Relaxed structures: NbSi2C3

One point defect at a time was put into NbSi2C3: Si vacancy (site 1 of 2); Si vacancy (site 2 of 2); Si-on-Nb antisite. The perfect cell has 24 atoms. Its lattice was held, and the atoms relaxed.

A neutral Si vacancy (site 1 of 2) in NbSi2C3 (P3m1), 24-atom cell, relaxed in PBEsol (Quantum ESPRESSO):
{"group": "P3m1", "cell": {"a": 6.299, "c": 8.058}, "sites": [["C", "1a", 0, 0, 0.0082], ["C", "1b", "1/3", "2/3", 0.6723], ["C", "1c", "2/3", "1/3", 0.3325], ["C", "3d", 0.1478, 0.2955, 0.323], ["C", "3d", 0.334, 0.167, 0.6403], ["C", "3d", 0.5007, 0.0014, 0.0243], ["Nb", "1a", 0, 0, 0.7505], ["Nb", "3d", 0.5017, 0.0035, 0.7588], ["Si", "1c", "2/3", "1/3", 0.0961], ["Si", "3d", 0.1674, 0.3347, 0.0931], ["Si", "3d", 0.3359, 0.1679, 0.4058]]}

A neutral Si vacancy (site 2 of 2) in NbSi2C3 (P3m1), 24-atom cell, relaxed in PBEsol (Quantum ESPRESSO):
{"group": "P3m1", "cell": {"a": 6.299, "c": 8.058}, "sites": [["C", "1a", 0, 0, 0.3473], ["C", "1b", "1/3", "2/3", 0.0201], ["C", "1c", "2/3", "1/3", 0.6453], ["C", "3d", 0.1678, 0.3356, 0.6426], ["C", "3d", 0.366, 0.183, 0.0096], ["C", "3d", 0.5002, 0.0004, 0.3323], ["Nb", "1b", "1/3", "2/3", 0.7501], ["Nb", "3d", 0.3315, 0.1657, 0.7653], ["Si", "1c", "2/3", "1/3", 0.4075], ["Si", "3d", 0.0021, 0.501, 0.0944], ["Si", "3d", 0.1646, 0.3292, 0.4015]]}

A neutral Si-on-Nb antisite in NbSi2C3 (P3m1), 24-atom cell, relaxed in PBEsol (Quantum ESPRESSO):
{"group": "P3m1", "cell": {"a": 6.299, "c": 8.058}, "sites": [["C", "1a", 0, 0, 0.3409], ["C", "1b", "1/3", "2/3", 0.9981], ["C", "1c", "2/3", "1/3", 0.6428], ["C", "3d", 0.0031, 0.5016, 0.3292], ["C", "3d", 0.1783, 0.3567, 0.6481], ["C", "3d", 0.3335, 0.1667, 0.0225], ["Nb", "3d", 0.3219, 0.161, 0.7559], ["Si", "1a", 0, 0, 0.0952], ["Si", "1b", "1/3", "2/3", 0.7504], ["Si", "1c", "2/3", "1/3", 0.4038], ["Si", "3d", 0.0001, 0.5001, 0.09], ["Si", "3d", 0.1687, 0.3373, 0.4106]]}
